Relaxed structures: Mn3Co7

Films of Mn3Co7 with (101) faces were cut to different thicknesses. Each has the bulk's composition, and bare surfaces. Indices refer to the conventional cell of the ordered crystal (P4/mmm). On the cubic axes of the simpler crystal in which Mn and Co aren't told apart, (101) is of the type {551}. The in-plane lattice was held at the bulk's, and all atoms relaxed.

The (101) surface of Mn3Co7 (P4/mmm), 4.8 Å film, spin-polarized, not the ground state, relaxed in PBEsol (doubtful):
20
Lattice="17.5061 0 0 0 2.4252 0 0 0 17.3304" pbc="T T F"
Co 10.584 1.213 6.549
Co 1.688 0 6.646
Mn 5.489 0 7.016
Mn 8.546 0 7.094
Co 13.61 1.213 7.167
Co 17.354 1.213 7.537
Co 3.377 1.213 7.812
Mn 11.807 0 8.118
Co 15.336 0 8.362
Co 7.05 1.213 8.529
Co 9.782 1.213 8.801
Co 1.497 0 8.969
Mn 5.026 0 9.213
Co 13.455 1.213 9.518
Co 16.985 1.213 9.793
Mn 8.287 0 10.237
Co 3.222 1.213 10.164
Mn 11.344 0 10.314
Co 15.144 0 10.684
Co 6.248 1.213 10.782

The (101) surface of Mn3Co7 (P4/mmm), 7.2 Å film, spin-polarized, not the ground state, relaxed in PBEsol (doubtful):
30
Lattice="17.5061 0 0 0 2.4252 0 0 0 19.734" pbc="T T F"
Co 1.66 0 6.553
Co 10.605 1.213 6.618
Mn 5.211 0 6.917
Co 13.808 1.213 7.104
Mn 8.646 0 7.447
Co 17.301 1.213 7.472
Co 3.251 1.213 7.836
Mn 11.999 0 8.069
Co 15.417 0 8.378
Co 6.781 1.213 8.383
Co 1.363 0 8.856
Co 10.163 1.213 9.015
Mn 4.832 0 9.319
Co 13.544 1.213 9.467
Mn 8.248 0 9.867
Co 17.001 1.213 9.867
Co 2.951 1.213 10.267
Mn 11.663 0 10.415
Co 6.333 1.213 10.719
Co 15.132 0 10.878
Co 1.078 0 11.356
Co 9.715 1.213 11.351
Mn 4.496 0 11.665
Co 13.245 1.213 11.898
Mn 7.85 0 12.287
Co 16.7 1.213 12.262
Co 2.687 1.213 12.63
Mn 11.284 0 12.817
Co 5.891 1.213 13.116
Co 14.835 0 13.181

The (101) surface of Mn3Co7 (P4/mmm), 9.6 Å film, spin-polarized, not the ground state, relaxed in PBEsol (doubtful):
40
Lattice="17.5061 0 0 0 2.4252 0 0 0 22.1376" pbc="T T F"
Co 1.703 0 6.559
Co 10.479 1.213 6.621
Mn 5.194 0 6.952
Co 13.848 1.213 7.066
Mn 8.62 0 7.489
Co 17.336 1.213 7.46
Co 3.261 1.213 7.89
Mn 11.994 0 7.968
Co 15.438 0 8.361
Co 6.754 1.213 8.417
Co 1.376 0 8.863
Co 10.144 1.213 8.956
Mn 4.842 0 9.342
Co 13.562 1.213 9.395
Mn 8.23 0 9.828
Co 16.995 1.213 9.844
Co 2.959 1.213 10.32
Mn 11.703 0 10.374
Co 15.115 0 10.818
Co 6.369 1.213 10.828
Co 1.044 0 11.32
Co 9.79 1.213 11.309
Mn 4.456 0 11.763
Co 13.199 1.213 11.818
Mn 7.928 0 12.309
Co 16.67 1.213 12.294
Co 2.596 1.213 12.742
Mn 11.317 0 12.796
Co 6.015 1.213 13.181
Co 14.782 0 13.275
Co 9.404 1.213 13.721
Co 0.72 0 13.776
Mn 4.165 0 14.169
Co 12.898 1.213 14.247
Mn 7.538 0 14.649
Co 16.329 1.213 14.677
Co 2.31 1.213 15.072
Mn 10.964 0 15.186
Co 5.68 1.213 15.517
Co 14.455 0 15.578
